Relaxed structures: ZrPtCo2Si4

In ZrPtCo2Si4 at 8 GPa, every Pt atom was replaced by Ru or Pd. Each began in the structure of ZrPtCo2Si4, and the atoms and the lattice relaxed at 8 GPa within its symmetry.

ZrRuCo2Si4 (Pm), at 8 GPa, relaxed in PBEsol (VASP):
{"group": "Pm", "cell": {"a": 4.341, "b": 3.918, "c": 5.975, "beta": 91.32}, "sites": [["Co", "1a", 0.5539, 0, 0.6584], ["Co", "1b", 0.2809, 0.5, 0.4674], ["Ru", "1a", 0.8295, 0, 0.03], ["Si", "1a", 0.07, 0, 0.6531], ["Si", "1a", 0.3882, 0, 0.2818], ["Si", "1b", 0.776, 0.5, 0.6793], ["Si", "1b", 0.807, 0.5, 0.2669], ["Zr", "1b", 0.2945, 0.5, 0.9631]]}

ZrPdCo2Si4 (Pm), at 8 GPa, relaxed in PBEsol (VASP):
{"group": "Pm", "cell": {"a": 4.245, "b": 4.041, "c": 6.04, "beta": 92.23}, "sites": [["Co", "1a", 0.5577, 0, 0.655], ["Co", "1b", 0.2798, 0.5, 0.4652], ["Pd", "1a", 0.8359, 0, 0.0452], ["Si", "1a", 0.0686, 0, 0.6652], ["Si", "1a", 0.3643, 0, 0.2876], ["Si", "1b", 0.7753, 0.5, 0.6544], ["Si", "1b", 0.8051, 0.5, 0.2639], ["Zr", "1b", 0.3132, 0.5, 0.9635]]}
